Orthorhombic Ba2CuCo2O5 from first principles

The starting structure is that of Sr2Cu3O5 (Immm), with the Cu on one of its sites replaced by Co, and Sr replaced by Ba.

VASP relaxed the atoms and the lattice in PBE+U, with PBE PAW potentials (O, Co, Cu, Ba_sv_GW), a 520 eV cutoff, Gaussian smearing of 0.05 eV, U = 3.32 eV on Co d and 4×4×4 k-points along the computed cell's own vectors. r2SCAN was run once at that geometry, with no U, from the same starting spins. The spins are collinear and spin–orbit coupling is left out, so no moment has an orbital part. An atom's moment is the part within a sphere round it, so the atoms' moments needn't add up to the cell's. In a test, such moments on V to Ni lay typically 0.2 to 0.4 μB from measured ordered moments. In a test, a search of spin orders like the one below ended with antiparallel spins for three in four known antiferromagnets, and with parallel ones for seven in eight ferromagnets.

Computing times, on virtual CPUs of a shared Intel Xeon server
Method | k-points | Work | Runs | Total CPU time
PBE+U (VASP) | 4×4×4 | 1 cell of 20 atoms, relaxed | 17 | 18 h
r2SCAN (VASP) | 4×4×4 | 1 cell of 20 atoms, fixed geometry | 1 | 1.8 h
A total includes any relaxation, mostly from another method's geometry, and further runs for band edges, spin states, other properties or references, whose cells and meshes can differ.

The PBE+U formation energy is against the pure elements, each relaxed by the same method but with no U on Co. It includes the fitted corrections of Wang et al. (2021) that the Materials Project uses: −0.687 eV for each O and −1.638 eV for each Co. In a test on known compounds, such values lay typically 0.05 eV per atom from measured enthalpies, and over 0.18 in one case of ten. It doesn't show whether the crystal is stable against other compounds.

The crystal is orthorhombic (Immm). Its 20-atom cell in JSON:
{"lattice_angstrom": [[3.6323, -4.2701, 0.0], [3.6323, 4.2701, 0.0], [-1.8162, 2.135, 9.1605]], "species": ["O", "O", "O", "O", "O", "O", "O", "O", "O", "O", "Co", "Co", "Co", "Co", "Cu", "Cu", "Ba", "Ba", "Ba", "Ba"], "fractional": [[0.1055, 0.0, 0.211], [0.8945, 0.0, 0.789], [0.75, 0.25, 0.0], [0.5134, 0.25, 0.5269], [0.4866, 0.75, 0.4731], [0.6055, 0.5, 0.211], [0.3945, 0.5, 0.789], [0.25, 0.75, 0.0], [0.0134, 0.75, 0.5269], [0.9866, 0.25, 0.4731], [0.7852, 0.0, 0.5704], [0.2148, 0.0, 0.4296], [0.2852, 0.5, 0.5704], [0.7148, 0.5, 0.4296], [0.0, 0.0, 0.0], [0.5, 0.5, 0.0], [0.3915, 0.0, 0.783], [0.6085, 0.0, 0.217], [0.8915, 0.5, 0.783], [0.1085, 0.5, 0.217]]}

Spin moments in μB, in the same order of atoms:
PBE+U: 0.01 0.01 0.00 0.00 0.00 −0.01 −0.01 0.00 0.00 0.00 2.58 2.58 −2.58 −2.58 −0.25 0.25 0.00 0.00 0.00 0.00
r2SCAN: 0.03 0.03 0.00 0.00 0.00 −0.03 −0.03 0.00 0.00 0.00 2.49 2.49 −2.49 −2.49 −0.35 0.35 0.00 0.00 0.00 0.00

Net spin moment of the 20-atom cell: PBE+U gives 0.00 μB, r2SCAN gives 0.00 μB
Formation energy: PBE+U gives −1.872 eV/atom
Volume: PBE+U gives 14.21 Å³ per atom

In PBE+U the state given has antiparallel spins that cancel, and a gap at the computed k-points. Its spins started with sizes of 0.6 μB on Co. The cell was doubled to hold this order. The crystal was first relaxed from a start with parallel spins, and two other patterns of signs were then tried at that geometry. The lower lay 73 meV per atom of Co below the first state, so it was relaxed in its turn and is the one given. The first had parallel spins, with a net moment of 11.49 μB for this cell. An order that wasn't tried may lie lower. The relaxation kept the symmetry of the atoms and their starting spins. Any distortions of under 0.02 Å were then averaged out.